Relaxed structures: InGaAlAs3

In InGaAlAs3, one Al atom in 4 was replaced by B or Sn. All runs used one cell of 24 atoms, in which the atoms and the lattice relaxed.

B substituting for Al in InGaAlAs3 (P3m1), 1 in 4, relaxed in PBE (GPAW):
{"group": "P3m1", "cell": {"a": 8.231, "c": 10.097}, "sites": [["Al", "3d", 0.501, 0.0019, 0.6722], ["As", "1a", 0, 0, 0.8872], ["As", "1b", "1/3", "2/3", 0.2519], ["As", "1c", "2/3", "1/3", 0.5911], ["As", "3d", 0.0022, 0.5011, 0.9162], ["As", "3d", 0.1502, 0.3003, 0.6072], ["As", "3d", 0.328, 0.164, 0.2306], ["B", "1a", 0, 0, 0.676], ["Ga", "1b", "1/3", "2/3", 0.0031], ["Ga", "3d", 0.3283, 0.1641, 0.9852], ["In", "1c", "2/3", "1/3", 0.3253], ["In", "3d", 0.1627, 0.3253, 0.3438]]}

Sn substituting for Al in InGaAlAs3 (P3m1), 1 in 4, relaxed in PBE (GPAW):
{"group": "P3m1", "cell": {"a": 8.433, "c": 10.291}, "sites": [["Al", "3d", 0.5014, 0.0028, 0.6754], ["As", "1a", 0, 0, 0.9304], ["As", "1b", "1/3", "2/3", 0.2327], ["As", "1c", "2/3", "1/3", 0.5982], ["As", "3d", 0.0006, 0.5003, 0.9166], ["As", "3d", 0.1766, 0.3532, 0.5911], ["As", "3d", 0.3355, 0.1677, 0.2387], ["Ga", "1b", "1/3", "2/3", 0.9906], ["Ga", "3d", 0.3382, 0.1691, 0.9951], ["In", "1c", "2/3", "1/3", 0.3375], ["In", "3d", 0.1675, 0.335, 0.3295], ["Sn", "1a", 0, 0, 0.6715]]}
